Relaxed structures: NbVIr2

In NbVIr2, every Nb atom was replaced by Mo or W. Each began in the structure of NbVIr2, and the atoms and the lattice relaxed within its symmetry.

NbVIr2 (P4/mmm), relaxed in PBEsol (our DFT code):
{"group": "P4/mmm", "cell": {"a": 2.795, "c": 7.408}, "sites": [["Ir", "2h", 0.5, 0.5, 0.2719], ["Nb", "1a", 0, 0, 0], ["V", "1b", 0, 0, 0.5]]}

NbVIr2 (P4/mmm), relaxed in optB86b-vdW (VASP):
{"group": "P4/mmm", "cell": {"a": 2.819, "c": 7.458}, "sites": [["Ir", "2h", 0.5, 0.5, 0.2726], ["Nb", "1a", 0, 0, 0], ["V", "1b", 0, 0, 0.5]]}

NbVIr2 (P4/mmm), relaxed in SCAN (VASP):
{"group": "P4/mmm", "cell": {"a": 2.798, "c": 7.365}, "sites": [["Ir", "2h", 0.5, 0.5, 0.2749], ["Nb", "1a", 0, 0, 0], ["V", "1b", 0, 0, 0.5]]}

NbVIr2 (P4/mmm), relaxed in TM (VASP):
{"group": "P4/mmm", "cell": {"a": 2.806, "c": 7.417}, "sites": [["Ir", "2h", 0.5, 0.5, 0.2717], ["Nb", "1a", 0, 0, 0], ["V", "1b", 0, 0, 0.5]]}

NbVIr2 (P4/mmm), relaxed in optB88-vdW (CP2K):
{"group": "P4/mmm", "cell": {"a": 2.828, "c": 7.497}, "sites": [["Ir", "2h", 0.5, 0.5, 0.2724], ["Nb", "1a", 0, 0, 0], ["V", "1b", 0, 0, 0.5]]}

MoVIr2 (P4/mmm), relaxed in PBEsol (our DFT code):
{"group": "P4/mmm", "cell": {"a": 2.724, "c": 7.546}, "sites": [["Ir", "2h", 0.5, 0.5, 0.2586], ["Mo", "1a", 0, 0, 0], ["V", "1b", 0, 0, 0.5]]}

MoVIr2 (P4/mmm), relaxed in optB86b-vdW (VASP):
{"group": "P4/mmm", "cell": {"a": 2.743, "c": 7.579}, "sites": [["Ir", "2h", 0.5, 0.5, 0.2585], ["Mo", "1a", 0, 0, 0], ["V", "1b", 0, 0, 0.5]]}

MoVIr2 (P4/mmm), relaxed in SCAN (VASP):
{"group": "P4/mmm", "cell": {"a": 2.713, "c": 7.508}, "sites": [["Ir", "2h", 0.5, 0.5, 0.2589], ["Mo", "1a", 0, 0, 0], ["V", "1b", 0, 0, 0.5]]}

MoVIr2 (P4/mmm), relaxed in TM (VASP):
{"group": "P4/mmm", "cell": {"a": 2.734, "c": 7.56}, "sites": [["Ir", "2h", 0.5, 0.5, 0.2586], ["Mo", "1a", 0, 0, 0], ["V", "1b", 0, 0, 0.5]]}

MoVIr2 (P4/mmm), relaxed in optB88-vdW (CP2K):
{"group": "P4/mmm", "cell": {"a": 2.756, "c": 7.637}, "sites": [["Ir", "2h", 0.5, 0.5, 0.26], ["Mo", "1a", 0, 0, 0], ["V", "1b", 0, 0, 0.5]]}

WVIr2 (P4/mmm), relaxed in PBEsol (our DFT code):
{"group": "P4/mmm", "cell": {"a": 2.736, "c": 7.54}, "sites": [["Ir", "2h", 0.5, 0.5, 0.2574], ["V", "1b", 0, 0, 0.5], ["W", "1a", 0, 0, 0]]}

WVIr2 (P4/mmm), relaxed in optB86b-vdW (VASP):
{"group": "P4/mmm", "cell": {"a": 2.752, "c": 7.581}, "sites": [["Ir", "2h", 0.5, 0.5, 0.2571], ["V", "1b", 0, 0, 0.5], ["W", "1a", 0, 0, 0]]}

WVIr2 (P4/mmm), relaxed in SCAN (VASP):
{"group": "P4/mmm", "cell": {"a": 2.716, "c": 7.492}, "sites": [["Ir", "2h", 0.5, 0.5, 0.2564], ["V", "1b", 0, 0, 0.5], ["W", "1a", 0, 0, 0]]}

WVIr2 (P4/mmm), relaxed in optB88-vdW (CP2K):
{"group": "P4/mmm", "cell": {"a": 2.765, "c": 7.612}, "sites": [["Ir", "2h", 0.5, 0.5, 0.2569], ["V", "1b", 0, 0, 0.5], ["W", "1a", 0, 0, 0]]}

MoVIr2 (P4/mmm), held on the lattice of NbVIr2, relaxed in r2SCAN (our DFT code):
{"group": "P4/mmm", "cell": {"a": 2.819, "c": 7.41}, "sites": [["Ir", "2h", 0.5, 0.5, 0.2593], ["Mo", "1a", 0, 0, 0], ["V", "1b", 0, 0, 0.5]]}

MoVIr2 (P4/mmm), held on the lattice of NbVIr2, relaxed in PBEsol (our DFT code):
{"group": "P4/mmm", "cell": {"a": 2.795, "c": 7.408}, "sites": [["Ir", "2h", 0.5, 0.5, 0.2586], ["Mo", "1a", 0, 0, 0], ["V", "1b", 0, 0, 0.5]]}

MoVIr2 (P4/mmm), held on the lattice of NbVIr2, relaxed in optB86b-vdW (VASP):
{"group": "P4/mmm", "cell": {"a": 2.819, "c": 7.458}, "sites": [["Ir", "2h", 0.5, 0.5, 0.2584], ["Mo", "1a", 0, 0, 0], ["V", "1b", 0, 0, 0.5]]}

MoVIr2 (P4/mmm), held on the lattice of NbVIr2, relaxed in SCAN (VASP):
{"group": "P4/mmm", "cell": {"a": 2.798, "c": 7.365}, "sites": [["Ir", "2h", 0.5, 0.5, 0.2591], ["Mo", "1a", 0, 0, 0], ["V", "1b", 0, 0, 0.5]]}

MoVIr2 (P4/mmm), held on the lattice of NbVIr2, relaxed in TM (VASP):
{"group": "P4/mmm", "cell": {"a": 2.806, "c": 7.417}, "sites": [["Ir", "2h", 0.5, 0.5, 0.2589], ["Mo", "1a", 0, 0, 0], ["V", "1b", 0, 0, 0.5]]}

MoVIr2 (P4/mmm), held on the lattice of NbVIr2, relaxed in optB88-vdW (CP2K):
{"group": "P4/mmm", "cell": {"a": 2.828, "c": 7.497}, "sites": [["Ir", "2h", 0.5, 0.5, 0.2598], ["Mo", "1a", 0, 0, 0], ["V", "1b", 0, 0, 0.5]]}
